Orthorhombic TaNbC2 from first principles

TaNbC2 was derived from TaNbN2 (Pmm2; itself made from NbN by substitution) by replacing N by C.

Method
Structure relaxed by PBE in the program VASP. Relaxed separately: the machine-learned potential MACE-MPA-0.

Computing times, on virtual CPUs of a shared server
Method | k-points | One run
PBE (VASP) | 13×12×7 | 1.7 min on 1 CPU
r2SCAN+rVV10 (VASP) | 13×12×7 | 3.9 min on 1 CPU
MACE-MPA-0 | n/a | under 1 s on 1 CPU
One run is the wall time to compute the 4-atom cell from scratch, at fixed geometry with those k-points, plus any analysis of its bands, orbitals and charges, which differs between methods.

The density of states is a broadened average over interpolated bands, and can be 20% or more from the value at the Fermi level itself. The formation energy's elemental references include diamond-cubic C. The Fermi velocity is from interpolated bands, which at times puts it 10 to 20% too low.

Structure
The crystal is orthorhombic (Pmm2). Its primitive cell in extended XYZ format, in Å:
4
Lattice="2.8766 0 0 0 -3.0555 0 0 0 -5.292" pbc="T T T"
C 0 -1.528 -0.872
C 0 0 -3.539
Nb 1.438 0 -1.762
Ta 1.438 -1.528 -4.411

Properties
Formation energy (eV/atom): PBE gives −0.217, MACE-MPA-0 gives −0.232
Volume per atom (Å³): PBE gives 11.63, MACE-MPA-0 gives 11.74
Bulk modulus (GPa): MACE-MPA-0 gives 316
Density of states at E_F (states/eV per atom): PBE gives 0.84
Mean Fermi velocity (10⁵ m/s): PBE gives 3.4

It has no band gap in PBE, and the states at the Fermi level are mainly Nb d and Ta d.

Experiment
A sample of this composition has been made, with a cell that fits Fm-3m (Demirskyi et al., 2022).

Stability
At 0 K, MACE-MPA-0 finds no imaginary vibration in a supercell of 32 atoms.